Crystal record: ZnAlB4 (P6/mmm)

ZnAlB4 was modelled from MgAlB4 (P6/mmm) by replacing Mg by Zn.

How was it computed?
The geometry is from r2SCAN (our DFT code, 500 eV cutoff) under symmetry constraints. Single-point runs followed with RPA@r2SCAN (VASP). Values from PBEsol (our DFT code) and the machine-learned potential MACE-MPA-0 follow a separate relaxation.

Computing times, on virtual CPUs of a shared AMD EPYC server
Method | k-points | One run
r2SCAN (our DFT code) | 13×13×5 | 10 s on 1 CPU
r2SCAN (VASP) | 13×13×5 | not given
PBEsol (our DFT code) | 13×13×5 | 10 s on 1 CPU
TM (VASP) | 13×13×5 | not given
r2SCAN (our DFT code, second run) | 13×13×5 | 8.4 s on 1 CPU
HSE06 (our DFT code) | 11×11×4 | 23 s on 2 CPUs
RPA@r2SCAN (VASP) | n/a | not given
MACE-MPA-0 | n/a | under 1 s on 1 CPU
One run is the wall time to compute the 6-atom cell from scratch, at fixed geometry with those k-points, plus any analysis of its bands, orbitals and charges, which differs between methods. The RPA's time for a cell covers about twenty starts of its program, on the primitive cell and several k-meshes, which count as one run.

A machine-learned potential finds that this structure, once disturbed, distorts and gains at least 41 meV per atom. The RPA's numerical error is about 5 meV per atom in a crystal with a clear gap and 15 in one without, or at times three times that, so it doesn't resolve smaller differences. The density of states is a broadened average over interpolated bands, and can be 20% or more from the value at the Fermi level itself.

What does the calculation predict?
Formation energy (eV/atom): r2SCAN gives 0.083, PBEsol gives 0.077, RPA@r2SCAN gives 0.063, MACE-MPA-0 gives 0.116
Volume per atom (Å³): r2SCAN gives 8.74, PBEsol gives 8.67, MACE-MPA-0 gives 8.69
Density of states at E_F (states/eV per atom): r2SCAN gives 0.12, PBEsol gives 0.14
Highest phonon at Γ (cm⁻¹): PBEsol gives 947, MACE-MPA-0 gives 710

It has no band gap in r2SCAN. It has none in HSE06 either.

What is known of its stability?
At 0 K, PBEsol finds it unstable against strain. In r2SCAN it is unstable against its elements.

Where are the atoms?
The crystal is hexagonal (P6/mmm). Its primitive cell in fractional coordinates:
a, b, c = 3.019, 3.019, 6.642 Å; α, β, γ = 90°, 90°, 120°
B 0.3333 0.6667 0.2636
B 0.6667 0.3333 0.7364
B 0.6667 0.3333 0.2636
B 0.3333 0.6667 0.7364
Zn 0 0 0
Al 0 0 0.5